Relaxed structures: InS

In InS, one In atom in 16 was replaced by Cr, Nb or Pd. All runs used one cell of 32 atoms, in which the atoms and the lattice relaxed.

Cr substituting for In in InS (Pnnm), 1 in 16, spin-polarized, relaxed in PBEsol:
32
Lattice="-7.9792 0.0108 0 3.9896 -0.0054 7.9181 -0.018 11.078 0" pbc="T T T"
In -3.887 1.328 0
Cr -7.975 1.722 0
S -3.925 3.852 0
S -7.93 4.045 0
S -3.98 7.133 0
S -0.056 7.348 0
In -4.158 9.638 0
In -0.161 9.983 0
S -6.232 1.691 1.666
S -1.736 1.672 1.701
In -5.705 4.178 1.914
In -6.318 6.895 1.945
In -1.676 4.202 2.001
In -2.251 6.912 1.995
S -5.951 9.401 1.981
S -2.04 9.418 2.065
In 0.071 1.287 3.607
In -4.131 9.643 3.819
S -3.97 3.758 3.853
S -0.023 7.121 3.94
S -4.013 7.126 3.978
S 0.02 3.752 4.065
In -0.141 9.637 4.1
In -3.919 1.292 4.311
In 2.313 4.197 5.917
In 1.738 6.906 5.923
S -1.961 9.395 5.937
S 1.949 9.413 5.853
In -1.716 4.172 6.004
In -2.328 6.889 5.974
S 2.254 1.667 6.217
S -2.242 1.685 6.252

Cr substituting for In in InS (Pnnm), 1 in 16, spin-polarized, relaxed in r2SCAN:
32
Lattice="-8.5099 -0.0194 0 4.2549 0.0097 8.023 0.0226 10.9901 0" pbc="T T T"
In -3.764 1.26 0
Cr -8.504 1.679 0
S -4.242 3.729 0
S -8.456 4.036 0
S -4.119 7.131 0
S -8.431 7.268 0
In -4.646 9.603 0
In -0.325 9.864 0
S -6.731 1.668 1.696
S -1.812 1.72 1.74
In -5.957 4.083 1.92
In -6.811 6.771 1.95
In -1.56 4.246 2.034
In -2.525 6.853 2.025
S -6.242 9.254 1.989
S -2.061 9.306 2.075
In 0.132 1.255 3.57
S -4.305 3.683 3.887
In -4.642 9.552 3.948
S -4.141 7.091 4.042
S 0.114 7.101 3.981
S -0.05 3.692 4.136
In -0.387 9.561 4.075
In -4.123 1.246 4.453
S 2.194 9.316 5.948
In 2.695 4.255 5.989
In 1.73 6.862 5.998
S -1.987 9.264 6.034
In -1.702 4.093 6.102
In -2.556 6.78 6.073
S -2.477 1.677 6.327
S 2.443 1.73 6.283

Cr substituting for In in InS (Pnnm), 1 in 16, spin-polarized, relaxed in HSE06 (doubtful: it relaxed to a cell whose proportions differ from the given one's by over 8%):
32
Lattice="-8.8553 -0.0363 0 4.4277 0.0182 8.0274 0.0451 10.8413 0" pbc="T T T"
In -3.76 1.209 0
Cr -0.012 1.7 0
S -4.478 3.617 0
S -8.791 4.014 0
S -4.238 7.037 0
S -8.675 7.16 0
In -4.861 9.484 0
In -0.333 9.721 0
S -7.092 1.636 1.691
S -1.849 1.731 1.713
In -6.167 3.983 1.917
In -7.095 6.654 1.942
In -1.514 4.238 2.027
In -2.684 6.753 2.019
S -6.42 9.102 1.984
S -2.072 9.158 2.029
In 0.108 1.222 3.513
S -4.538 3.61 3.882
S 0.202 7.02 3.975
In -4.929 9.397 3.996
In -0.502 9.416 4.032
S -0.11 3.628 4.146
S -4.226 7.002 4.053
In -4.32 1.204 4.515
In 2.913 4.256 6
In 1.744 6.772 6.009
S -1.992 9.12 6.044
S 2.355 9.176 5.999
In -1.74 4.001 6.11
In -2.667 6.672 6.085
S -2.665 1.655 6.336
S 2.578 1.749 6.315

Nb substituting for In in InS (Pnnm), 1 in 16, spin-polarized, relaxed in PBEsol:
32
Lattice="-7.8668 0.0041 0 3.9334 -0.0021 7.8542 -0.003 11.3701 0" pbc="T T T"
In -3.939 1.362 0
Nb -0.005 1.792 0
S -3.929 3.92 0
S 0 4.164 0
S -3.941 7.353 0
S -0.004 7.563 0
In -3.93 9.896 0
In -7.863 10.203 0
S -6.091 1.688 1.736
S -1.779 1.679 1.736
In -5.84 4.291 1.979
In -1.997 4.286 1.982
In -5.947 7.12 1.951
In -1.953 7.119 1.956
S -5.85 9.683 2.031
S -2.023 9.683 2.027
In 0 1.313 3.723
S -3.931 3.838 3.888
S -0.006 7.305 3.896
In -3.935 9.857 3.877
S 0.002 3.835 3.966
S -3.939 7.307 3.958
In -0.002 9.855 3.978
In -3.934 1.315 4.131
S -1.917 9.681 5.823
S 1.911 9.681 5.827
In -1.906 4.289 5.875
In 1.936 4.284 5.872
In -2.014 7.118 5.903
In 1.98 7.116 5.899
S -2.157 1.686 6.118
S 2.154 1.677 6.118

Pd substituting for In in InS (Pnnm), 1 in 16, spin-polarized, relaxed in PBEsol:
32
Lattice="-7.9807 0.0176 0 3.9903 -0.0088 7.8347 -0.0148 11.0294 0" pbc="T T T"
In -3.752 1.348 0
Pd -7.967 1.553 0
S -7.948 3.946 0
S -3.952 3.859 0
S -4.001 7.16 0
S -0.046 7.272 0
In -4.256 9.662 0
In -0.198 9.878 0
S -6.203 1.622 1.742
S -1.798 1.621 1.817
In -5.762 4.127 1.883
In -2.234 6.893 1.942
In -1.698 4.17 1.979
In -6.303 6.856 1.958
S -6.031 9.387 1.951
S -1.994 9.414 1.991
S -3.984 3.823 3.802
In -4.236 9.647 3.849
In -3.639 1.341 3.939
In 0.352 1.332 3.896
S -4.021 7.137 3.887
S -0.031 7.128 3.948
S 0.006 3.814 4.032
In -0.246 9.638 3.986
S 1.996 9.405 5.844
In 2.293 4.161 5.856
In -2.312 6.847 5.877
In 1.756 6.884 5.892
S -2.041 9.378 5.883
S 2.193 1.612 6.017
In -1.772 4.119 5.952
S -2.213 1.613 6.093

Pd substituting for In in InS (Pnnm), 1 in 16, spin-polarized, relaxed in r2SCAN (doubtful):
32
Lattice="-8.6696 0.041 0 4.3348 -0.0205 7.911 -0.0487 10.877 0" pbc="T T T"
In -3.833 1.32 0
Pd -0.01 1.494 0
S -4.43 3.766 0
S -0.027 3.911 0
S -4.253 7.141 0
S -8.607 7.202 0
In -4.869 9.599 0
In -0.35 9.689 0
S -6.894 1.651 1.742
S -2.083 1.68 1.868
In -6.139 4.075 1.891
In -1.625 4.186 2.004
In -7.01 6.74 1.977
In -2.632 6.789 1.968
S -6.47 9.222 1.968
S -2.044 9.247 1.98
S -4.465 3.713 3.826
In 0.567 1.273 3.948
S -4.268 7.104 3.928
In -4.825 9.561 3.911
In -3.767 1.293 3.963
S 0.066 7.084 3.983
In -0.491 9.541 4
S -0.13 3.693 4.085
In 2.71 4.166 5.907
In -2.675 6.719 5.934
In 1.703 6.768 5.943
S -2.135 9.202 5.943
S 2.29 9.227 5.931
S 2.252 1.66 6.043
In -1.805 4.054 6.02
S -2.559 1.631 6.169
